Relaxed structures: Li3Sc2AlAs3I3

Films of Li3Sc2AlAs3I3 with (10-10) faces were cut to different thicknesses. Each has the bulk's composition, and bare surfaces. Indices refer to the conventional cell of the ordered crystal (P31m). The in-plane lattice was held at the bulk's, and all atoms relaxed.

Li3Sc2AlAs3I3 (P31m), relaxed in PBE (GPAW):
{"group": "P31m", "cell": {"a": 6.954, "c": 7.183}, "sites": [["Al", "1a", 0, 0, 0.1463], ["As", "3c", 0, 0.3417, 0.2221], ["I", "3c", 0, 0.6549, 0.7354], ["Li", "1a", 0, 0, 0.5328], ["Li", "2b", "1/3", "2/3", 0.4471], ["Sc", "2b", "1/3", "2/3", 0.0271]]}

The (10-10) surface of Li3Sc2AlAs3I3 (P31m), 6.0 Å film, relaxed in PBE (GPAW):
12
Lattice="7.183 0 0 0 6.9541 0 0 0 17.156" pbc="T T F"
I 2.069 5.185 5.915
As 5.657 1.908 6.317
Li 3.962 0.033 6.943
Sc 7.058 6.829 6.88
I 1.923 1.303 8.578
Al 5.806 2.717 8.578
Li 3.024 4.438 8.578
As 5.628 5.355 8.578
Li 3.962 0.033 10.213
Sc 7.058 6.829 10.276
As 5.657 1.908 10.839
I 2.069 5.185 11.241
